Relaxed structures: Au4Ag7

One point defect at a time was put into Au4Ag7: Au-on-Ag antisite (11-fold site); Au vacancy (11-fold site); Au vacancy (10-fold site). The perfect cell has 33 atoms. Its lattice was held, and the atoms relaxed.

A neutral Au-on-Ag antisite (11-fold site) in Au4Ag7 (P-6m2), 33-atom cell, relaxed in r2SCAN:
{"group": "Amm2", "cell": {"a": 8.442, "b": 9.124, "c": 15.804}, "sites": [["Ag", "2a", 0, 0, 0.0005], ["Ag", "2b", 0.5, 0, 0.1756], ["Ag", "4c", 0.1668, 0, 0.1752], ["Ag", "4c", 0.3332, 0, 0.0009], ["Ag", "4c", 0.3342, 0, 0.5152], ["Ag", "4d", 0, 0.2255, 0.7427], ["Ag", "4e", 0.5, 0.2347, 0.4119], ["Ag", "8f", 0.1665, 0.2344, 0.4117], ["Ag", "8f", 0.3335, 0.2255, 0.7423], ["Au", "2a", 0, 0, 0.3313], ["Au", "2a", 0, 0, 0.5143], ["Au", "2b", 0.5, 0, 0.8306], ["Au", "4c", 0.1667, 0, 0.8308], ["Au", "4c", 0.3339, 0, 0.3321], ["Au", "4e", 0.5, 0.2436, 0.5855], ["Au", "8f", 0.1663, 0.2427, 0.5857]]}

A neutral Au-on-Ag antisite (11-fold site) in Au4Ag7 (P-6m2), 33-atom cell, relaxed in PBEsol:
{"group": "Amm2", "cell": {"a": 8.343, "b": 9.017, "c": 15.619}, "sites": [["Ag", "2a", 0, 0, 0.9997], ["Ag", "2b", 0.5, 0, 0.8245], ["Ag", "4c", 0.1668, 0, 0.8249], ["Ag", "4c", 0.3332, 0, 0.9994], ["Ag", "4c", 0.3341, 0, 0.4858], ["Ag", "4d", 0, 0.2275, 0.2569], ["Ag", "4e", 0.5, 0.2355, 0.5879], ["Ag", "8f", 0.1665, 0.2353, 0.588], ["Ag", "8f", 0.3334, 0.2275, 0.2572], ["Au", "2a", 0, 0, 0.4864], ["Au", "2a", 0, 0, 0.6681], ["Au", "2b", 0.5, 0, 0.1702], ["Au", "4c", 0.1667, 0, 0.1701], ["Au", "4c", 0.3337, 0, 0.6675], ["Au", "4e", 0.5, 0.2431, 0.4143], ["Au", "8f", 0.1663, 0.2422, 0.4141]]}

A neutral Au vacancy (11-fold site) in Au4Ag7 (P-6m2), 33-atom cell, relaxed in r2SCAN:
{"group": "P-6m2", "cell": {"a": 9.124, "c": 8.442}, "sites": [["Ag", "1a", 0, 0, 0], ["Ag", "2g", 0, 0, 0.334], ["Ag", "3j", 0.5086, 0.0173, 0], ["Ag", "3k", 0.1785, 0.3569, 0.5], ["Ag", "6n", 0.1805, 0.361, 0.164], ["Ag", "6n", 0.5155, 0.031, 0.3316], ["Au", "2h", "1/3", "2/3", 0.3248], ["Au", "3k", 0.3409, 0.1704, 0.5], ["Au", "6n", 0.3384, 0.1692, 0.1655]]}

A neutral Au vacancy (11-fold site) in Au4Ag7 (P-6m2), 33-atom cell, relaxed in PBEsol:
{"group": "P-6m2", "cell": {"a": 9.017, "c": 8.343}, "sites": [["Ag", "1e", "2/3", "1/3", 0], ["Ag", "2i", "2/3", "1/3", 0.3337], ["Ag", "3j", 0.173, 0.346, 0], ["Ag", "3k", 0.3104, 0.1552, 0.5], ["Ag", "6n", 0.1812, 0.3624, 0.3318], ["Ag", "6n", 0.3078, 0.1539, 0.1645], ["Au", "2g", 0, 0, 0.3249], ["Au", "3k", 0.008, 0.504, 0.5], ["Au", "6n", 0.0071, 0.5036, 0.1653]]}

A neutral Au vacancy (10-fold site) in Au4Ag7 (P-6m2), 33-atom cell, relaxed in r2SCAN:
{"group": "Amm2", "cell": {"a": 8.442, "b": 9.124, "c": 15.804}, "sites": [["Ag", "2a", 0, 0, 0.5149], ["Ag", "2a", 0, 0, 0.9864], ["Ag", "2b", 0.5, 0, 0.1787], ["Ag", "4c", 0.165, 0, 0.18], ["Ag", "4c", 0.3293, 0, 0.0121], ["Ag", "4c", 0.3331, 0, 0.5188], ["Ag", "4d", 0, 0.1792, 0.7471], ["Ag", "4e", 0.5, 0.2027, 0.8955], ["Ag", "8f", 0.1689, 0.2347, 0.4111], ["Ag", "8f", 0.3325, 0.2335, 0.7384], ["Au", "2a", 0, 0, 0.3333], ["Au", "4c", 0.2338, 0, 0.8368], ["Au", "4c", 0.3384, 0, 0.3388], ["Au", "4e", 0.5, 0.2465, 0.578], ["Au", "8f", 0.1634, 0.2441, 0.5864]]}

A neutral Au vacancy (10-fold site) in Au4Ag7 (P-6m2), 33-atom cell, relaxed in PBEsol:
{"group": "Amm2", "cell": {"a": 8.343, "b": 9.017, "c": 15.619}, "sites": [["Ag", "2a", 0, 0, 0.8222], ["Ag", "2b", 0.5, 0, 0.0109], ["Ag", "2b", 0.5, 0, 0.4859], ["Ag", "4c", 0.1668, 0, 0.4827], ["Ag", "4c", 0.1708, 0, 0.9894], ["Ag", "4c", 0.3349, 0, 0.8207], ["Ag", "4d", 0, 0.2017, 0.1044], ["Ag", "4e", 0.5, 0.1965, 0.2514], ["Ag", "8f", 0.1665, 0.2336, 0.261], ["Ag", "8f", 0.3305, 0.2345, 0.5879], ["Au", "2b", 0.5, 0, 0.6669], ["Au", "4c", 0.1617, 0, 0.6618], ["Au", "4c", 0.2768, 0, 0.1645], ["Au", "4d", 0, 0.2465, 0.4225], ["Au", "8f", 0.3359, 0.2434, 0.4131]]}
